Computed properties of Bi3TaO7 (P-1)

This crystal was built from Bi3SbO7 (P-1) by replacing Sb by Ta.

PBE: plane-wave DFT (VASP), gave the structure
HSE06@PBE: hybrid DFT (GPAW), at the PBE geometry
SevenNet-0+D3(BJ): machine-learned potential, relaxed for itself

Computing times, on virtual CPUs of a shared server
Method | k-points | One run
PBE (VASP) | 4×4×3 | not given
mBJ (VASP) | 4×4×3 | not given
HSE06@PBE (GPAW) | 2×2×2 | 6.2 min on 8 CPUs
SevenNet-0+D3(BJ) | n/a | under 1 s on 1 CPU
One run is the wall time to compute the 22-atom cell from scratch, at fixed geometry with those k-points, plus any analysis of its bands, orbitals and charges, which differs between methods.

The HSE06@PBE k-mesh misses a band edge, which was reached by a step of 0.17 eV along the PBE bands. Spin-orbit coupling is left out of the properties listed below, though the crystal holds Bi.

Band gap (eV): PBE gives 2.51, HSE06@PBE gives 3.69
Formation energy (eV/atom): PBE gives −1.797, SevenNet-0+D3(BJ) gives −1.892
Volume per atom (Å³): PBE gives 15.35, SevenNet-0+D3(BJ) gives 14.79
Bulk modulus (GPa): SevenNet-0+D3(BJ) gives 100

In PBE the gap is indirect; the valence edge is mainly O p; the conduction edge is mainly Bi p and Ta d.

At 0 K, SevenNet-0+D3(BJ) finds no imaginary vibration at the zone centre.

data_Bi3TaO7
_symmetry_space_group_name_H-M 'P-1'
_symmetry_Int_Tables_number 2
_cell_length_a 6.724
_cell_length_b 7.01
_cell_length_c 7.693
_cell_angle_alpha 73.48
_cell_angle_beta 89.19
_cell_angle_gamma 76.6
loop_
_atom_site_label
_atom_site_fract_x
_atom_site_fract_y
_atom_site_fract_z
O1 0.4703 0.3758 0.1861
O2 0.275 0.0464 0.9372
O3 0.2748 0.0525 0.5299
O4 0.4691 0.3385 0.6329
O5 0.0989 0.6972 0.0318
O6 0.1019 0.6971 0.6211
O7 0.0864 0.9374 0.266
Ta1 0 0 0.5
Ta2 0 0 0
Bi1 0.486 0.0111 0.2558
Bi2 0.7415 0.509 0.1219
Bi3 0.2664 0.5329 0.3715